Sc5Al2P7 (C2/m)

Sc5Al2P7 was built from Sc5Al2N7 (C2/m; itself made from ScN by substitution) by replacing N by P.

Method
Structure relaxed by r2SCAN in the program VASP. Relaxed separately: PBEsol (VASP) and the machine-learned potential SevenNet-l3i5.

Computing times, on virtual CPUs of a shared server
Method | k-points | One run
r2SCAN (VASP) | 7×7×4 | 3.6 min on 12 CPUs
PBEsol (VASP) | 7×7×4 | 2.4 min on 6 CPUs
SevenNet-l3i5 | n/a | under 1 s on 1 CPU
One run is the wall time to compute the 14-atom cell from scratch, at fixed geometry with those k-points, plus any analysis of its bands, orbitals and charges, which differs between methods.

The density of states is a broadened average over interpolated bands, and can be 20% or more from the value at the Fermi level itself. The formation energy's elemental references include orthorhombic P.

Structure
The crystal is monoclinic (C2/m). Its primitive cell in extended XYZ format, in Å:
14
Lattice="5.8974 -2.6369 0.0393 5.8974 2.6369 0.0393 -1.1246 0 8.1811" pbc="T T T"
P 7.152 0 3.473
P 8.241 0 7.185
P 10.566 0 2.405
P 0.105 0 5.854
P 2.429 0 1.074
P 3.518 0 4.787
P 5.897 0 0.039
Al 2.413 0 7.034
Al 8.258 0 1.226
Sc 0 0 0
Sc 1.197 0 3.455
Sc 4.726 0 2.386
Sc 5.944 0 5.874
Sc 9.473 0 4.805

Properties
Method | Formation energy (eV/atom) | Volume per atom (Å³) | Bulk modulus (GPa) | Density of states within 0.4 eV of E_F (states/eV per atom)
r2SCAN | −1.253 | 18.19 | n/a | 0.11
PBEsol | −1.135 | 17.63 | n/a | 0.17
SevenNet-l3i5 | −1.127 | 18.08 | 99 | n/a

It has no band gap in r2SCAN, and the states at the Fermi level are mainly Sc d and P p.

Stability
At 0 K, SevenNet-l3i5 finds it unstable, with imaginary vibration at the zone centre (down to 26i cm⁻¹).